Relaxed structures: SrLaZn2Si2

Films of SrLaZn2Si2 with (11-20) faces were cut to different thicknesses. Each has the bulk's composition, and bare surfaces. Indices refer to the conventional cell of the ordered crystal (P-3m1). The in-plane lattice was held at the bulk's, and all atoms relaxed.

SrLaZn2Si2 (P-3m1), relaxed in r2SCAN+D4 (our DFT code):
{"group": "P-3m1", "cell": {"a": 4.224, "c": 8.911}, "sites": [["La", "1b", 0, 0, 0.5], ["Si", "2d", "1/3", "2/3", 0.7408], ["Sr", "1a", 0, 0, 0], ["Zn", "2d", "1/3", "2/3", 0.2637]]}

The (11-20) surface of SrLaZn2Si2 (P-3m1), 4.2 Å film, relaxed in r2SCAN (our DFT code):
12
Lattice="8.9541 0 0 0 7.3352 0 0 0 15.1049" pbc="T T F"
Zn 6.642 0.996 6.484
Sr 0 3.668 6.497
La 4.477 3.668 6.541
Zn 2.312 6.339 6.484
Si 2.373 1.348 6.663
Si 6.581 5.987 6.663
Si 6.581 2.32 8.441
Si 2.373 5.015 8.441
Sr 0 0 8.607
La 4.477 0 8.564
Zn 2.312 2.671 8.621
Zn 6.642 4.664 8.621

The (11-20) surface of SrLaZn2Si2 (P-3m1), 4.2 Å film, relaxed in PBEsol (our DFT code):
12
Lattice="8.7612 0 0 0 7.2916 0 0 0 15.1049" pbc="T T F"
Zn 6.476 1.012 6.48
Sr 0 3.646 6.531
Zn 2.285 6.279 6.48
Si 2.333 1.334 6.644
La 4.381 3.646 6.562
Si 6.428 5.957 6.644
La 4.381 0 8.543
Si 6.428 2.312 8.461
Si 2.333 4.98 8.461
Sr 0 0 8.573
Zn 2.285 2.633 8.625
Zn 6.476 4.658 8.625

The (11-20) surface of SrLaZn2Si2 (P-3m1), 4.2 Å film, relaxed in r2SCAN+D4 (our DFT code):
12
Lattice="8.9115 0 0 0 7.3162 0 0 0 15.1049" pbc="T T F"
Zn 6.616 0.999 6.484
Sr 0 3.658 6.483
La 4.456 3.658 6.533
Zn 2.295 6.317 6.484
Si 2.361 1.341 6.66
Si 6.551 5.975 6.66
Si 6.551 2.317 8.444
Si 2.361 5 8.444
Sr 0 0 8.622
La 4.456 0 8.572
Zn 2.295 2.659 8.621
Zn 6.616 4.657 8.621

The (11-20) surface of SrLaZn2Si2 (P-3m1), 4.2 Å film, relaxed in WC (SIESTA):
12
Lattice="8.7279 0 0 0 7.3341 0 0 0 15.1049" pbc="T T F"
Zn 6.477 1.069 6.513
Sr 0 3.667 6.538
Zn 2.251 6.265 6.513
Si 2.305 1.313 6.562
La 4.364 3.667 6.6
Si 6.423 6.021 6.562
La 4.364 0 8.505
Si 6.423 2.354 8.543
Si 2.305 4.98 8.543
Sr 0 0 8.567
Zn 2.251 2.598 8.592
Zn 6.477 4.736 8.592

The (11-20) surface of SrLaZn2Si2 (P-3m1), 6.3 Å film, relaxed in r2SCAN (our DFT code):
18
Lattice="8.9541 0 0 0 7.3352 0 0 0 17.2098" pbc="T T F"
Si 2.415 1.402 6.426
Sr 0 3.668 6.364
Si 6.539 5.933 6.426
La 4.477 3.668 6.457
Zn 6.619 0.984 6.568
Zn 2.335 6.351 6.568
Sr 0 0 8.605
La 4.477 0 8.605
Zn 2.323 2.427 8.605
Si 6.608 2.431 8.605
Si 2.346 4.904 8.605
Zn 6.631 4.908 8.605
Zn 6.619 0.984 10.642
Zn 2.335 6.351 10.642
Si 2.415 1.402 10.784
Sr 0 3.668 10.845
La 4.477 3.668 10.753
Si 6.539 5.933 10.784

The (11-20) surface of SrLaZn2Si2 (P-3m1), 6.3 Å film, relaxed in PBEsol (our DFT code):
18
Lattice="8.7612 0 0 0 7.2916 0 0 0 17.2098" pbc="T T F"
Si 2.387 1.38 6.424
Sr 0 3.646 6.398
Si 6.374 5.912 6.424
La 4.381 3.646 6.5
Zn 6.456 1.006 6.572
Zn 2.306 6.285 6.572
Sr 0 0 8.605
La 4.381 0 8.605
Zn 2.296 2.397 8.605
Si 6.462 2.44 8.605
Si 2.299 4.851 8.605
Zn 6.465 4.895 8.605
Zn 6.456 1.006 10.638
Zn 2.306 6.285 10.638
La 4.381 3.646 10.709
Si 2.387 1.38 10.785
Sr 0 3.646 10.811
Si 6.374 5.912 10.785

The (11-20) surface of SrLaZn2Si2 (P-3m1), 6.3 Å film, relaxed in r2SCAN+D4 (our DFT code):
18
Lattice="8.9115 0 0 0 7.3162 0 0 0 17.2098" pbc="T T F"
Si 2.401 1.393 6.429
Sr 0 3.658 6.361
Si 6.511 5.923 6.429
La 4.456 3.658 6.455
Zn 6.59 0.99 6.567
Zn 2.322 6.326 6.567
Sr 0 0 8.605
La 4.456 0 8.605
Zn 2.309 2.42 8.605
Si 6.579 2.429 8.605
Si 2.332 4.887 8.605
Zn 6.603 4.897 8.605
Zn 6.59 0.99 10.643
Zn 2.322 6.326 10.643
Si 2.401 1.393 10.781
Sr 0 3.658 10.849
La 4.456 3.658 10.755
Si 6.511 5.923 10.781

The (11-20) surface of SrLaZn2Si2 (P-3m1), 6.3 Å film, relaxed in WC (SIESTA):
18
Lattice="8.7279 0 0 0 7.3341 0 0 0 17.2098" pbc="T T F"
Si 2.36 1.383 6.374
Sr 0 3.667 6.417
Si 6.368 5.951 6.374
La 4.364 3.667 6.502
Zn 6.402 1.031 6.558
Zn 2.325 6.304 6.558
Sr 0 0 8.605
La 4.364 0 8.605
Zn 2.291 2.369 8.605
Si 6.457 2.481 8.605
Si 2.271 4.853 8.605
Zn 6.436 4.965 8.605
Zn 6.402 1.031 10.652
La 4.364 3.667 10.708
Zn 2.325 6.304 10.652
Si 2.36 1.383 10.836
Sr 0 3.667 10.792
Si 6.368 5.951 10.836

The (11-20) surface of SrLaZn2Si2 (P-3m1), 8.4 Å film, relaxed in r2SCAN (our DFT code):
24
Lattice="8.9541 0 0 0 7.3352 0 0 0 19.3146" pbc="T T F"
Sr 0 3.668 6.417
Si 2.326 1.416 6.477
Si 6.628 5.919 6.477
La 4.477 3.668 6.619
Zn 6.674 0.899 6.662
Zn 2.28 6.437 6.662
Si 6.631 2.461 8.515
Si 2.323 4.874 8.515
Sr 0 0 8.634
La 4.477 0 8.666
Zn 2.356 2.418 8.653
Zn 6.598 4.918 8.653
La 4.477 3.668 10.648
Zn 6.598 1.25 10.661
Sr 0 3.668 10.681
Zn 2.356 6.085 10.661
Si 2.323 1.207 10.8
Si 6.631 6.128 10.8
La 4.477 0 12.696
Zn 2.28 2.769 12.652
Zn 6.674 4.566 12.652
Si 6.628 2.252 12.838
Si 2.326 5.083 12.838
Sr 0 0 12.898

The (11-20) surface of SrLaZn2Si2 (P-3m1), 8.4 Å film, relaxed in PBEsol (our DFT code):
24
Lattice="8.7612 0 0 0 7.2916 0 0 0 19.3146" pbc="T T F"
Sr 0 3.646 6.439
Si 2.296 1.403 6.495
Si 6.465 5.889 6.495
Zn 6.512 0.927 6.645
La 4.381 3.646 6.622
Zn 2.249 6.364 6.645
Si 6.47 2.454 8.533
Si 2.291 4.837 8.533
Sr 0 0 8.63
La 4.381 0 8.65
Zn 2.3 2.403 8.664
Zn 6.462 4.888 8.664
Zn 6.462 1.242 10.651
Sr 0 3.646 10.685
La 4.381 3.646 10.664
Zn 2.3 6.049 10.651
Si 2.291 1.191 10.782
Si 6.47 6.1 10.782
La 4.381 0 12.692
Zn 2.249 2.719 12.67
Zn 6.512 4.573 12.67
Si 6.465 2.243 12.82
Si 2.296 5.048 12.82
Sr 0 0 12.876

The (11-20) surface of SrLaZn2Si2 (P-3m1), 8.4 Å film, relaxed in r2SCAN+D4 (our DFT code):
24
Lattice="8.9115 0 0 0 7.3162 0 0 0 19.3146" pbc="T T F"
Sr 0 3.658 6.411
Si 2.317 1.406 6.484
Si 6.594 5.91 6.484
La 4.456 3.658 6.608
Zn 6.645 0.909 6.657
Zn 2.267 6.407 6.657
Si 6.6 2.456 8.519
Si 2.312 4.86 8.519
Sr 0 0 8.634
La 4.456 0 8.662
Zn 2.338 2.413 8.654
Zn 6.573 4.903 8.654
Zn 6.573 1.245 10.66
Sr 0 3.658 10.68
La 4.456 3.658 10.653
Zn 2.338 6.071 10.66
Si 2.312 1.202 10.795
Si 6.6 6.114 10.795
La 4.456 0 12.707
Zn 2.267 2.749 12.658
Zn 6.645 4.567 12.658
Si 6.594 2.252 12.831
Si 2.317 5.064 12.831
Sr 0 0 12.903

The (11-20) surface of SrLaZn2Si2 (P-3m1), 8.4 Å film, relaxed in WC (SIESTA):
24
Lattice="8.7279 0 0 0 7.3341 0 0 0 19.3146" pbc="T T F"
Si 2.263 1.415 6.427
Si 6.465 5.919 6.427
Sr 0 3.667 6.453
Zn 6.452 0.927 6.642
La 4.364 3.667 6.634
Zn 2.276 6.407 6.642
Si 6.468 2.484 8.529
Si 2.26 4.85 8.529
Sr 0 0 8.62
Zn 2.292 2.389 8.644
Zn 6.436 4.945 8.644
La 4.364 0 8.675
La 4.364 3.667 10.64
Zn 6.436 1.278 10.67
Sr 0 3.667 10.695
Zn 2.292 6.056 10.67
Si 2.26 1.183 10.786
Si 6.468 6.151 10.786
La 4.364 0 12.68
Zn 2.276 2.74 12.673
Zn 6.452 4.595 12.673
Sr 0 0 12.862
Si 6.465 2.252 12.887
Si 2.263 5.082 12.887

The (11-20) surface of SrLaZn2Si2 (P-3m1), 10.5 Å film, relaxed in r2SCAN (our DFT code):
30
Lattice="8.9541 0 0 0 7.3352 0 0 0 21.4195" pbc="T T F"
Si 2.372 1.398 6.422
Sr 0 3.668 6.36
Si 6.582 5.937 6.422
La 4.477 3.668 6.514
Zn 6.617 0.938 6.637
Zn 2.338 6.397 6.637
Si 6.608 2.464 8.548
Si 2.346 4.872 8.548
Sr 0 0 8.565
Zn 2.337 2.42 8.594
Zn 6.617 4.915 8.594
La 4.477 0 8.685
Si 2.279 1.243 10.71
Zn 6.576 1.217 10.71
Sr 0 3.668 10.71
La 4.477 3.668 10.71
Zn 2.379 6.118 10.71
Si 6.675 6.092 10.71
La 4.477 0 12.735
Zn 2.337 2.42 12.826
Zn 6.617 4.915 12.826
Sr 0 0 12.854
Si 6.608 2.464 12.871
Si 2.346 4.872 12.871
Zn 6.617 0.938 14.782
Zn 2.338 6.397 14.782
La 4.477 3.668 14.905
Si 2.372 1.398 14.998
Si 6.582 5.937 14.998
Sr 0 3.668 15.059

The (11-20) surface of SrLaZn2Si2 (P-3m1), 10.5 Å film, relaxed in PBEsol (our DFT code):
30
Lattice="8.7612 0 0 0 7.2916 0 0 0 21.4195" pbc="T T F"
Si 2.343 1.385 6.435
Sr 0 3.646 6.396
Si 6.418 5.907 6.435
La 4.381 3.646 6.541
Zn 6.455 0.96 6.632
Zn 2.307 6.332 6.632
Sr 0 0 8.569
Zn 2.302 2.401 8.607
Si 6.454 2.455 8.57
Si 2.307 4.836 8.57
Zn 6.459 4.89 8.607
La 4.381 0 8.681
Si 2.25 1.228 10.71
Zn 6.449 1.217 10.71
Sr 0 3.646 10.71
La 4.381 3.646 10.71
Zn 2.313 6.075 10.71
Si 6.511 6.064 10.71
La 4.381 0 12.739
Zn 2.302 2.401 12.812
Si 6.454 2.455 12.849
Si 2.307 4.836 12.849
Zn 6.459 4.89 12.812
Sr 0 0 12.85
Zn 6.455 0.96 14.788
Zn 2.307 6.332 14.788
La 4.381 3.646 14.879
Si 2.343 1.385 14.984
Sr 0 3.646 15.024
Si 6.418 5.907 14.984

The (11-20) surface of SrLaZn2Si2 (P-3m1), 10.5 Å film, relaxed in r2SCAN+D4 (our DFT code):
30
Lattice="8.9115 0 0 0 7.3162 0 0 0 21.4195" pbc="T T F"
Si 2.36 1.39 6.43
Sr 0 3.658 6.357
Si 6.551 5.927 6.43
La 4.456 3.658 6.509
Zn 6.588 0.947 6.636
Zn 2.323 6.369 6.636
Sr 0 0 8.569
Zn 2.321 2.415 8.598
Si 6.58 2.458 8.555
Si 2.332 4.858 8.555
Zn 6.59 4.902 8.598
La 4.456 0 8.682
Si 2.269 1.238 10.71
Zn 6.551 1.216 10.71
Sr 0 3.658 10.71
La 4.456 3.658 10.71
Zn 2.36 6.1 10.71
Si 6.643 6.078 10.71
La 4.456 0 12.738
Zn 2.321 2.415 12.822
Zn 6.59 4.902 12.822
Sr 0 0 12.85
Si 6.58 2.458 12.865
Si 2.332 4.858 12.865
Zn 6.588 0.947 14.783
Zn 2.323 6.369 14.783
La 4.456 3.658 14.91
Si 2.36 1.39 14.989
Si 6.551 5.927 14.989
Sr 0 3.658 15.062

The (11-20) surface of SrLaZn2Si2 (P-3m1), 10.5 Å film, relaxed in WC (SIESTA):
30
Lattice="8.7279 0 0 0 7.3341 0 0 0 21.4195" pbc="T T F"
Si 2.323 1.395 6.362
Sr 0 3.667 6.408
Si 6.405 5.939 6.362
La 4.364 3.667 6.546
Zn 6.38 0.965 6.618
Zn 2.348 6.369 6.618
Sr 0 0 8.543
Zn 2.296 2.391 8.578
Si 6.452 2.484 8.558
Si 2.276 4.851 8.558
Zn 6.432 4.943 8.578
La 4.364 0 8.706
Si 2.218 1.234 10.71
Zn 6.421 1.229 10.71
Sr 0 3.667 10.71
La 4.364 3.667 10.71
Zn 2.307 6.105 10.71
Si 6.51 6.101 10.71
La 4.364 0 12.713
Zn 2.296 2.391 12.841
Zn 6.432 4.943 12.841
Sr 0 0 12.876
Si 6.452 2.484 12.861
Si 2.276 4.851 12.861
Zn 6.38 0.965 14.802
Zn 2.348 6.369 14.802
La 4.364 3.667 14.873
Sr 0 3.667 15.011
Si 2.323 1.395 15.058
Si 6.405 5.939 15.058
